Relaxed structures: Ta2Nb2TiC5

One point defect at a time was put into Ta2Nb2TiC5: C vacancy (next to 3 Nb and 3 Ti); Ta-on-Nb antisite (site 1 of 2). The perfect cell has 40 atoms. Its lattice was held, and the atoms relaxed.

A neutral C vacancy (next to 3 Nb and 3 Ti) in Ta2Nb2TiC5 (R3m), 40-atom cell, relaxed in r2SCAN:
{"group": "R3m", "cell": {"a": 6.292, "c": 38.457}, "sites": [["C", "3a", 0, 0, 0.0984], ["C", "3a", 0, 0, 0.3015], ["C", "3a", 0, 0, 0.5005], ["C", "3a", 0, 0, 0.9006], ["C", "9b", 0.0004, 0.5002, 0.5007], ["C", "9b", 0.0019, 0.501, 0.3011], ["C", "9b", 0.1669, 0.3338, 0.234], ["C", "9b", 0.1672, 0.3343, 0.0319], ["C", "9b", 0.1673, 0.3346, 0.4324], ["Nb", "3a", 0, 0, 0.3977], ["Nb", "3a", 0, 0, 0.8001], ["Nb", "9b", 0.1679, 0.3359, 0.1325], ["Nb", "9b", 0.1716, 0.3433, 0.7335], ["Ta", "3a", 0, 0, 0.1996], ["Ta", "3a", 0, 0, 0.6026], ["Ta", "9b", 0, 0.5, 0.2008], ["Ta", "9b", 0.0019, 0.5009, 0.6009], ["Ti", "3a", 0, 0, 0.0005], ["Ti", "9b", 0.0146, 0.5073, 0.9987]]}

A neutral C vacancy (next to 3 Nb and 3 Ti) in Ta2Nb2TiC5 (R3m), 40-atom cell, relaxed in PBEsol:
{"group": "R3m", "cell": {"a": 6.252, "c": 38.202}, "sites": [["C", "3a", 0, 0, 0.1983], ["C", "3a", 0, 0, 0.4016], ["C", "3a", 0, 0, 0.5993], ["C", "3a", 0, 0, 0.9998], ["C", "9b", 0.0005, 0.5002, 0.5992], ["C", "9b", 0.0008, 0.5004, 0.8015], ["C", "9b", 0.0013, 0.5006, 0.4011], ["C", "9b", 0.1669, 0.3338, 0.3328], ["C", "9b", 0.1675, 0.3351, 0.5319], ["Nb", "3a", 0, 0, 0.1022], ["Nb", "3a", 0, 0, 0.7003], ["Nb", "9b", 0.002, 0.501, 0.7008], ["Nb", "9b", 0.0099, 0.505, 0.1], ["Ta", "3a", 0, 0, 0.3002], ["Ta", "3a", 0, 0, 0.8974], ["Ta", "9b", 0.0002, 0.5001, 0.2993], ["Ta", "9b", 0.1675, 0.3351, 0.2322], ["Ti", "3a", 0, 0, 0.4995], ["Ti", "9b", 0.1738, 0.3475, 0.8345]]}

A neutral Ta-on-Nb antisite (site 1 of 2) in Ta2Nb2TiC5 (R3m), 40-atom cell, relaxed in r2SCAN:
{"group": "R3m", "cell": {"a": 6.292, "c": 38.457}, "sites": [["C", "3a", 0, 0, 0.0993], ["C", "3a", 0, 0, 0.3007], ["C", "3a", 0, 0, 0.5007], ["C", "3a", 0, 0, 0.6986], ["C", "3a", 0, 0, 0.9007], ["C", "9b", 0, 0.5, 0.9007], ["C", "9b", 0.0025, 0.5012, 0.5005], ["C", "9b", 0.1667, 0.3333, 0.634], ["C", "9b", 0.1667, 0.3334, 0.032], ["C", "9b", 0.1679, 0.3357, 0.4329], ["Nb", "3a", 0, 0, 0.3992], ["Nb", "9b", 0.1667, 0.3334, 0.133], ["Nb", "9b", 0.1669, 0.3338, 0.7321], ["Ta", "3a", 0, 0, 0.2001], ["Ta", "3a", 0, 0, 0.6012], ["Ta", "3a", 0, 0, 0.7996], ["Ta", "9b", 0.0007, 0.5003, 0.2004], ["Ta", "9b", 0.1669, 0.3338, 0.9344], ["Ti", "3a", 0, 0, 0.9999], ["Ti", "9b", 0.0005, 0.5003, 0]]}

A neutral Ta-on-Nb antisite (site 1 of 2) in Ta2Nb2TiC5 (R3m), 40-atom cell, relaxed in PBEsol:
{"group": "R3m", "cell": {"a": 6.252, "c": 38.202}, "sites": [["C", "3a", 0, 0, 0.199], ["C", "3a", 0, 0, 0.4008], ["C", "3a", 0, 0, 0.5992], ["C", "3a", 0, 0, 0.8014], ["C", "3a", 0, 0, 0.9995], ["C", "9b", 0, 0.5, 0.8014], ["C", "9b", 0.0018, 0.5009, 0.4006], ["C", "9b", 0.1667, 0.3333, 0.5324], ["C", "9b", 0.1667, 0.3334, 0.9326], ["C", "9b", 0.1676, 0.3353, 0.333], ["Nb", "3a", 0, 0, 0.101], ["Nb", "9b", 0, 0.5, 0.7003], ["Nb", "9b", 0.0003, 0.5002, 0.1013], ["Ta", "3a", 0, 0, 0.2999], ["Ta", "3a", 0, 0, 0.7004], ["Ta", "3a", 0, 0, 0.8986], ["Ta", "9b", 0.0003, 0.5002, 0.8987], ["Ta", "9b", 0.1669, 0.3338, 0.633], ["Ti", "3a", 0, 0, 0.5], ["Ti", "9b", 0.1669, 0.3337, 0.8333]]}
